Relaxed structures: CoNiCu

Shear strain was applied to CoNiCu between [010] and [100]. The strain is the decrease of the right angle between them, in hundredths of a radian. Indices refer to the conventional cell of the ordered crystal (Imm2). Only the atoms relaxed in the strained cells.

CoNiCu (Imm2), +1.2% shear strain between [010] and [100], spin-polarized, relaxed in PBEsol (VASP):
{"group": "C2", "cell": {"a": 4.27, "b": 7.41, "c": 2.461, "beta": 124.5}, "sites": [["Co", "2a", 0, 0.3307, 0], ["Cu", "2a", 0, 0.9999, 0], ["Ni", "2a", 0, 0.6694, 0]]}

CoNiCu (Imm2), +2.4% shear strain between [010] and [100], spin-polarized, relaxed in PBEsol (VASP):
{"group": "C2", "cell": {"a": 4.246, "b": 7.41, "c": 2.461, "beta": 124.04}, "sites": [["Co", "2a", 0, 0.3307, 0], ["Cu", "2a", 0, 0.9999, 0], ["Ni", "2a", 0, 0.6694, 0]]}

CoNiCu (Imm2), +3.6% shear strain between [010] and [100], spin-polarized, relaxed in PBEsol (VASP):
{"group": "C2", "cell": {"a": 4.222, "b": 7.41, "c": 2.461, "beta": 123.57}, "sites": [["Co", "2a", 0, 0.3307, 0], ["Cu", "2a", 0, 0.9999, 0], ["Ni", "2a", 0, 0.6694, 0]]}
